Relaxed structures: SrRh2As2

Films of SrRh2As2 with (100) faces were cut to different thicknesses. Each has the bulk's composition, and bare surfaces. The in-plane lattice was held at the bulk's, and all atoms relaxed.

The (100) surface of SrRh2As2 (I4/mmm), 4.0 Å film, relaxed in r2SCAN:
10
Lattice="4.0505 0 0 0 12.1373 0 0 0 15.0136" pbc="T T F"
As 2.025 2.975 5.83
As 2.025 9.162 5.83
Rh 0 3.618 6.824
Rh 0 8.519 6.824
Sr 2.025 6.069 7.267
Sr 0 0 7.747
Rh 2.025 2.45 8.189
Rh 2.025 9.687 8.189
As 0 3.094 9.184
As 0 9.044 9.184

The (100) surface of SrRh2As2 (I4/mmm), 4.0 Å film, relaxed in PBEsol:
10
Lattice="4.0272 0 0 0 11.8698 0 0 0 15.0136" pbc="T T F"
As 2.014 2.886 5.826
As 2.014 8.984 5.826
Rh 0 3.539 6.82
Rh 0 8.331 6.82
Sr 2.014 5.935 7.278
Sr 0 0 7.736
Rh 2.014 2.396 8.193
Rh 2.014 9.474 8.193
As 0 3.049 9.188
As 0 8.82 9.188

The (100) surface of SrRh2As2 (I4/mmm), 6.0 Å film, relaxed in r2SCAN:
15
Lattice="4.0505 0 0 0 12.1373 0 0 0 17.0272" pbc="T T F"
As 2.025 2.016 6.348
Sr 2.025 6.069 6.342
As 2.025 10.121 6.348
Rh 0 3.215 6.597
Rh 0 8.922 6.597
Sr 0 0 8.514
Rh 2.025 3.242 8.514
As 0 4.549 8.514
As 0 7.588 8.514
Rh 2.025 8.896 8.514
Rh 0 3.215 10.43
Rh 0 8.922 10.43
As 2.025 2.016 10.679
Sr 2.025 6.069 10.686
As 2.025 10.121 10.679

The (100) surface of SrRh2As2 (I4/mmm), 6.0 Å film, relaxed in PBEsol:
15
Lattice="4.0272 0 0 0 11.8698 0 0 0 17.0272" pbc="T T F"
Sr 2.014 5.935 6.339
As 2.014 1.916 6.359
As 2.014 9.954 6.359
Rh 0 3.123 6.605
Rh 0 8.746 6.605
Sr 0 0 8.514
Rh 2.014 3.147 8.514
As 0 4.468 8.514
As 0 7.402 8.514
Rh 2.014 8.723 8.514
Rh 0 3.123 10.423
Rh 0 8.746 10.423
As 2.014 1.916 10.669
Sr 2.014 5.935 10.688
As 2.014 9.954 10.669

The (100) surface of SrRh2As2 (I4/mmm), 8.1 Å film, relaxed in r2SCAN:
20
Lattice="4.0505 0 0 0 12.1373 0 0 0 19.0409" pbc="T T F"
As 2.025 2.388 6.201
As 2.025 9.749 6.201
Sr 2.025 6.069 6.404
Rh 0 3.482 6.71
Rh 0 8.655 6.71
Sr 0 0 7.524
Rh 2.025 3.255 8.555
Rh 2.025 8.882 8.555
As 0 4.546 8.838
As 0 7.591 8.838
As 2.025 1.522 10.203
As 2.025 10.615 10.203
Rh 0 2.814 10.485
Rh 0 9.323 10.485
Sr 2.025 6.069 11.517
Rh 2.025 2.586 12.33
Rh 2.025 9.551 12.33
Sr 0 0 12.637
As 0 3.681 12.84
As 0 8.457 12.84

The (100) surface of SrRh2As2 (I4/mmm), 8.1 Å film, relaxed in PBEsol:
20
Lattice="4.0272 0 0 0 11.8698 0 0 0 19.0409" pbc="T T F"
As 2.014 2.313 6.218
As 2.014 9.556 6.218
Sr 2.014 5.935 6.369
Rh 0 3.416 6.722
Rh 0 8.454 6.722
Sr 0 0 7.588
Rh 2.014 3.191 8.561
Rh 2.014 8.679 8.561
As 0 4.486 8.843
As 0 7.384 8.843
As 2.014 1.449 10.198
As 2.014 10.421 10.198
Rh 0 2.744 10.48
Rh 0 9.126 10.48
Sr 2.014 5.935 11.453
Rh 2.014 2.519 12.319
Rh 2.014 9.35 12.319
Sr 0 0 12.672
As 0 3.621 12.823
As 0 8.248 12.823
